Relaxed structures: BaSnGe3O9

Hydrostatic pressure was applied to BaSnGe3O9. The atoms and the lattice relaxed at each pressure.

BaSnGe3O9 (P-6c2), relaxed in PBEsol (VASP):
{"group": "P-6c2", "cell": {"a": 6.925, "c": 10.329}, "sites": [["Ba", "2c", "1/3", "2/3", 0], ["Ge", "6k", 0.3719, 0.1115, 0.25], ["O", "6k", 0.461, 0.062, 0.75], ["O", "12l", 0.0257, 0.2604, 0.1087], ["Sn", "2a", 0, 0, 0]]}

BaSnGe3O9 (P-6c2), at 4 GPa, relaxed in PBEsol (VASP):
{"group": "P-6c2", "cell": {"a": 6.825, "c": 10.244}, "sites": [["Ba", "2c", "1/3", "2/3", 0], ["Ge", "6k", 0.3713, 0.1093, 0.25], ["O", "6k", 0.4561, 0.0578, 0.75], ["O", "12l", 0.0286, 0.2636, 0.1079], ["Sn", "2a", 0, 0, 0]]}

BaSnGe3O9 (P-6c2), at 8 GPa, relaxed in PBEsol (VASP):
{"group": "P-6c2", "cell": {"a": 6.741, "c": 10.172}, "sites": [["Ba", "2c", "1/3", "2/3", 0], ["Ge", "6k", 0.3709, 0.1077, 0.25], ["O", "6k", 0.4518, 0.0539, 0.75], ["O", "12l", 0.0305, 0.2661, 0.1072], ["Sn", "2a", 0, 0, 0]]}

BaSnGe3O9 (P-6c2), at 16 GPa, relaxed in PBEsol (VASP):
{"group": "P-6c2", "cell": {"a": 6.601, "c": 10.052}, "sites": [["Ba", "2c", "1/3", "2/3", 0], ["Ge", "6k", 0.3707, 0.1057, 0.25], ["O", "6k", 0.4444, 0.0467, 0.75], ["O", "12l", 0.032, 0.2698, 0.1058], ["Sn", "2a", 0, 0, 0]]}
